Relaxed structures: MnWO4

In MnWO4, one Mn atom in 6 was replaced by Cr or Cu. All runs used one cell of 36 atoms, in which the atoms and the lattice relaxed.

MnWO4 (P-1), spin-polarized, relaxed in PBEsol:
{"group": "P-1", "cell": {"a": 4.653, "b": 5.54, "c": 5.568, "alpha": 113.08, "beta": 90.02, "gamma": 90.12}, "sites": [["Mn", "1a", 0, 0, 0], ["Mn", "1f", 0.5, 0, 0.5], ["O", "2i", 0.1892, 0.1717, 0.3698], ["O", "2i", 0.2237, 0.6349, 0.8217], ["O", "2i", 0.2771, 0.6356, 0.3219], ["O", "2i", 0.3091, 0.1719, 0.871], ["W", "1e", 0.5, 0.5, 0], ["W", "1g", 0, 0.5, 0.5]]}

MnWO4 (P-1), spin-polarized, relaxed in HISS:
{"group": "P-1", "cell": {"a": 4.755, "b": 5.528, "c": 5.661, "alpha": 111.22, "beta": 90.04, "gamma": 90.0}, "sites": [["Mn", "1a", 0, 0, 0], ["Mn", "1e", 0.5, 0.5, 0], ["O", "2i", 0.1706, 0.3869, 0.1886], ["O", "2i", 0.223, 0.8113, 0.6211], ["O", "2i", 0.2773, 0.3114, 0.6212], ["O", "2i", 0.3289, 0.8872, 0.1888], ["W", "1f", 0.5, 0, 0.5], ["W", "1g", 0, 0.5, 0.5]]}

MnWO4 (P-1), spin-polarized, relaxed in HSE06:
{"group": "P-1", "cell": {"a": 4.768, "b": 5.552, "c": 5.674, "alpha": 68.43, "beta": 89.98, "gamma": 90.0}, "sites": [["Mn", "1a", 0, 0, 0], ["Mn", "1e", 0.5, 0.5, 0], ["O", "2i", 0.1723, 0.3851, 0.8133], ["O", "2i", 0.2224, 0.8125, 0.3777], ["O", "2i", 0.2777, 0.3126, 0.3776], ["O", "2i", 0.3275, 0.8852, 0.8132], ["W", "1f", 0.5, 0, 0.5], ["W", "1g", 0, 0.5, 0.5]]}

Cr substituting for Mn in MnWO4 (P-1), 1 in 6, spin-polarized, relaxed in PBEsol:
36
Lattice="-5.5271 4.6529 0.1268 -2.1116 -4.6543 5.1728 3.4122 4.6475 5.0375" pbc="T T T"
Cr 0 0 0
W -2.764 2.326 0.063
O -3.969 3.649 0.919
O -2.73 1.313 1.714
O 0.115 0.825 1.803
Mn -1.056 -2.327 2.586
W -3.819 -0.001 2.65
Mn -1.051 2.303 2.56
W -3.802 4.673 2.615
O -2.326 3.726 3.247
O -2.264 -0.876 3.266
O 0.581 3.359 3.438
O -4.977 3.344 3.564
O -3.749 1.045 4.301
O -3.794 5.667 4.27
O -0.891 1.465 4.435
O -0.869 6.068 4.45
O -6.42 1.389 4.706
W 0.638 2.3 5.141
Mn -2.105 0.013 5.173
W -4.864 2.346 5.196
Mn -2.122 4.633 5.164
O 2.194 3.257 5.631
O -3.357 -1.422 5.887
O -3.335 3.181 5.902
O -0.478 3.601 6.036
O -0.432 -1.021 6.067
O 0.75 1.302 6.773
O -4.808 1.287 6.899
O -1.9 0.92 7.09
O -1.962 5.523 7.071
W -0.425 -0.027 7.722
Mn -3.175 2.343 7.777
O -4.342 3.821 8.534
O -1.497 3.333 8.623
O -0.257 0.997 9.418

Cr substituting for Mn in MnWO4 (P-1), 1 in 6, spin-polarized, relaxed in r2SCAN:
36
Lattice="-5.5944 4.7145 0.0674 -2.0793 -4.7142 5.2162 3.4876 4.6831 5.1099" pbc="T T T"
Cr 0 0 0
W -2.797 2.357 0.034
O -4 3.706 0.896
O -2.775 1.329 1.676
O 0.151 0.768 1.833
Mn -1.04 -2.357 2.608
W -3.837 0 2.642
Mn -1.055 2.293 2.573
W -3.793 4.782 2.565
O -2.386 3.784 3.206
O -2.281 -0.828 3.26
O 0.607 3.386 3.491
O -4.993 3.406 3.59
O -3.827 5.749 4.219
O -3.779 1.072 4.284
O -0.832 1.502 4.518
O -0.822 6.153 4.506
O -6.433 1.436 4.722
W -4.87 2.401 5.148
Mn -2.091 0.009 5.217
W 0.684 2.283 5.246
Mn -2.095 4.674 5.176
O 2.247 3.248 5.671
O -3.364 -1.469 5.887
O -3.354 3.182 5.876
O -0.408 3.612 6.11
O -0.359 -1.066 6.174
O 0.807 1.278 6.804
O -4.793 1.297 6.903
O -1.905 5.511 7.134
O -1.8 0.899 7.188
W -0.393 -0.099 7.828
Mn -3.131 2.39 7.821
O -4.337 3.916 8.56
O -1.411 3.355 8.718
O -0.186 0.978 9.498

Cr substituting for Mn in MnWO4 (P-1), 1 in 6, spin-polarized, relaxed in HSE06:
36
Lattice="-5.6265 4.7489 0.0497 -2.0772 -4.7516 5.2287 3.5125 4.704 5.119" pbc="T T T"
Cr 0 0 0
W -2.813 2.374 0.025
O -4.018 3.74 0.891
O -2.818 1.331 1.647
O 0.162 0.722 1.837
W -3.798 4.841 2.539
Mn -1.039 -2.376 2.614
W -3.852 -0.001 2.639
Mn -1.077 2.275 2.57
O -2.297 -0.799 3.243
O -2.441 3.81 3.167
O 0.628 3.4 3.494
O -5.019 3.424 3.606
O -3.868 5.783 4.182
O -3.808 1.086 4.28
O -0.802 1.531 4.535
O -0.809 6.214 4.514
O -6.448 1.459 4.748
W -4.881 2.412 5.116
Mn -2.087 -0.007 5.23
Mn -2.104 4.708 5.167
W 0.69 2.289 5.281
O 2.257 3.243 5.649
O -3.382 -1.512 5.883
O -3.389 3.17 5.862
O -0.383 3.615 6.117
O -0.324 -1.081 6.216
O 0.828 1.278 6.791
O -4.819 1.301 6.903
O -1.75 0.891 7.231
O -1.894 5.5 7.154
Mn -3.114 2.427 7.827
W -0.394 -0.14 7.858
O -4.354 3.979 8.561
O -1.373 3.37 8.75
O -0.173 0.961 9.507

Cu substituting for Mn in MnWO4 (P-1), 1 in 6, spin-polarized, relaxed in PBEsol:
36
Lattice="-5.624 4.7742 0.136 -2.079 -4.6852 5.1442 3.3309 4.6059 4.9342" pbc="T T T"
Cu 0 0 0
W -2.812 2.387 0.068
O -3.908 3.669 0.997
O -2.735 1.359 1.727
O 0.134 0.953 1.915
W -4.018 4.77 2.545
Mn -1.04 -2.343 2.572
W -3.852 0.045 2.64
Mn -1.169 2.438 2.605
O -2.407 3.929 3.317
O -2.299 -0.778 3.379
O 0.539 3.346 3.439
O -5.12 3.425 3.46
O -3.882 1.113 4.237
O -3.909 5.772 4.246
O -6.533 1.587 4.428
O -1.033 6.073 4.399
O -0.955 1.391 4.512
W 0.622 2.284 5.041
Mn -2.231 4.705 5.056
Mn -2.141 -0.01 5.158
W -4.994 2.411 5.173
O -3.417 3.303 5.702
O -3.339 -1.379 5.815
O 2.161 3.108 5.786
O -0.463 -1.077 5.968
O -0.49 3.582 5.978
O -4.911 1.349 6.776
O 0.748 1.27 6.754
O -2.073 5.473 6.836
O -1.965 0.766 6.898
Mn -3.203 2.257 7.609
W -0.355 -0.075 7.669
O -4.506 3.742 8.3
O -1.637 3.336 8.488
O -0.464 1.026 9.218

Cu substituting for Mn in MnWO4 (P-1), 1 in 6, spin-polarized, relaxed in r2SCAN:
36
Lattice="-5.6938 4.8126 0.0255 -1.9859 -4.7033 5.193 3.4384 4.6028 5.0658" pbc="T T T"
Cu 0 0 0
W -2.847 2.406 0.013
O -3.913 3.663 1.018
O -2.73 1.346 1.644
O 0.234 0.877 1.974
Mn -0.993 -2.352 2.597
W -3.84 0.055 2.609
Mn -1.13 2.428 2.608
W -4.028 4.739 2.579
O -2.28 -0.744 3.344
O -2.368 3.994 3.324
O 0.576 3.369 3.492
O -5.057 3.469 3.524
O -3.84 1.144 4.186
O -3.88 5.84 4.207
O -6.469 1.541 4.537
O -0.966 6.117 4.507
O -0.864 1.405 4.561
W 0.731 2.347 5.065
Mn -2.192 4.704 5.111
Mn -2.049 0.008 5.174
W -4.972 2.365 5.219
O 2.228 3.172 5.748
O -3.377 3.307 5.723
O -3.275 -1.405 5.778
O -0.361 -1.128 6.078
O -0.401 3.568 6.098
O 0.816 1.243 6.761
O -4.817 1.343 6.793
O -1.962 5.456 6.94
O -1.874 0.718 6.96
W -0.214 -0.027 7.705
Mn -3.111 2.284 7.676
O -4.475 3.835 8.311
O -1.512 3.366 8.64
O -0.329 1.049 9.266

Cu substituting for Mn in MnWO4 (P-1), 1 in 6, spin-polarized, relaxed in HSE06:
36
Lattice="-5.7541 4.8747 -0.0018 -1.9525 -4.7278 5.1856 3.4511 4.6074 5.0677" pbc="T T T"
Cu 0 0 0
W -2.877 2.437 -0.001
O -3.896 3.709 1.034
O -2.764 1.374 1.616
O 0.263 0.865 2.023
Mn -0.976 -2.364 2.593
W -3.853 0.073 2.592
Mn -1.166 2.467 2.618
W -4.073 4.805 2.552
O -2.291 -0.68 3.346
O -2.387 4.101 3.332
O 0.58 3.361 3.503
O -5.059 3.523 3.502
O -3.891 1.176 4.142
O -3.932 5.899 4.182
O -6.478 1.63 4.505
O -0.994 6.178 4.524
O -0.865 1.402 4.587
W 0.739 2.343 5.065
Mn -2.227 4.758 5.087
Mn -2.029 -0.003 5.165
W -4.994 2.411 5.187
O -3.262 -1.424 5.727
O 2.223 3.124 5.747
O -3.39 3.352 5.664
O -0.324 -1.145 6.069
O -0.364 3.579 6.109
O 0.804 1.231 6.749
O -4.835 1.393 6.748
O -1.869 0.653 6.92
O -1.965 5.434 6.906
Mn -3.089 2.288 7.634
W -0.182 -0.051 7.699
O -4.519 3.889 8.228
O -1.491 3.38 8.635
O -0.359 1.046 9.217
